Relaxed structures: ZnSnO3

In ZnSnO3, a fraction x of the Zn atoms was replaced by Cd. Every composition used one cell of 10 atoms with 2 of these sites, and the atoms and the lattice relaxed.

ZnSnO3 (C2/m), relaxed in PBE (VASP):
{"group": "C2/m", "cell": {"a": 12.425, "b": 3.259, "c": 6.886, "beta": 107.72}, "sites": [["O", "4i", 0.0074, 0.5, 0.6986], ["O", "4i", 0.1135, 0, 0.0707], ["O", "4i", 0.1753, 0, 0.5753], ["Sn", "2b", 0, 0.5, 0], ["Sn", "2c", 0, 0, 0.5], ["Zn", "4i", 0.2403, 0, 0.3139]]}

ZnSnO3 (C2/m), relaxed in SCAN (VASP):
{"group": "C2/m", "cell": {"a": 12.169, "b": 3.209, "c": 6.769, "beta": 107.15}, "sites": [["O", "4i", 0.0061, 0.5, 0.6984], ["O", "4i", 0.1141, 0, 0.0693], ["O", "4i", 0.1752, 0, 0.5751], ["Sn", "2b", 0, 0.5, 0], ["Sn", "2c", 0, 0, 0.5], ["Zn", "4i", 0.2404, 0, 0.3126]]}

ZnSnO3 (C2/m), relaxed in PBE+D3 (CP2K):
{"group": "C2/m", "cell": {"a": 12.278, "b": 3.276, "c": 6.845, "beta": 106.84}, "sites": [["O", "4i", 0.0055, 0.5, 0.6974], ["O", "4i", 0.1154, 0, 0.0656], ["O", "4i", 0.1765, 0, 0.5763], ["Sn", "2b", 0, 0.5, 0], ["Sn", "2c", 0, 0, 0.5], ["Zn", "4i", 0.2425, 0, 0.3085]]}

ZnCdSn2O6 (Cm), relaxed in PBE (VASP) (doubtful):
{"group": "Cm", "cell": {"a": 12.521, "b": 3.293, "c": 6.865, "beta": 104.79}, "sites": [["Cd", "2a", 0.4007, 0, 0.576], ["O", "2a", 0.0507, 0.5, 0.8029], ["O", "2a", 0.1449, 0, 0.1474], ["O", "2a", 0.1533, 0, 0.5426], ["O", "2a", 0.2737, 0.5, 0.9094], ["O", "2a", 0.3125, 0.5, 0.4013], ["O", "2a", 0.4731, 0, 0.2653], ["Sn", "2a", 0.1428, 0.5, 0.3384], ["Sn", "2a", 0.1591, 0, 0.8515], ["Zn", "2a", 0.3892, 0.5, 0.1652]]}

ZnCdSn2O6 (Cm), relaxed in SCAN (VASP):
{"group": "Cm", "cell": {"a": 12.243, "b": 3.241, "c": 6.737, "beta": 103.96}, "sites": [["Cd", "2a", 0.3988, 0, 0.5827], ["O", "2a", 0.0507, 0.5, 0.8056], ["O", "2a", 0.1481, 0, 0.1473], ["O", "2a", 0.1516, 0, 0.5416], ["O", "2a", 0.2755, 0.5, 0.9043], ["O", "2a", 0.3124, 0.5, 0.4023], ["O", "2a", 0.4728, 0, 0.2641], ["Sn", "2a", 0.1423, 0.5, 0.3374], ["Sn", "2a", 0.1596, 0, 0.8505], ["Zn", "2a", 0.3881, 0.5, 0.1643]]}

ZnCdSn2O6 (Cm), relaxed in PBE+D3 (CP2K):
{"group": "Cm", "cell": {"a": 12.348, "b": 3.307, "c": 6.823, "beta": 103.68}, "sites": [["Cd", "2a", 0.3967, 0, 0.5858], ["O", "2a", 0.0488, 0.5, 0.8093], ["O", "2a", 0.1496, 0, 0.149], ["O", "2a", 0.1501, 0, 0.5407], ["O", "2a", 0.2767, 0.5, 0.9012], ["O", "2a", 0.3145, 0.5, 0.4039], ["O", "2a", 0.472, 0, 0.2619], ["Sn", "2a", 0.1427, 0.5, 0.3374], ["Sn", "2a", 0.1587, 0, 0.8504], ["Zn", "2a", 0.3903, 0.5, 0.1605]]}

CdSnO3 (C2/m), relaxed in PBE+D3 (CP2K):
{"group": "C2/m", "cell": {"a": 12.34, "b": 3.322, "c": 6.838, "beta": 99.08}, "sites": [["Cd", "4i", 0.2452, 0.5, 0.7726], ["O", "4i", 0.0129, 0, 0.8063], ["O", "4i", 0.1137, 0.5, 0.5186], ["O", "4i", 0.1661, 0.5, 0.067], ["Sn", "2b", 0, 0.5, 0], ["Sn", "2c", 0, 0, 0.5]]}
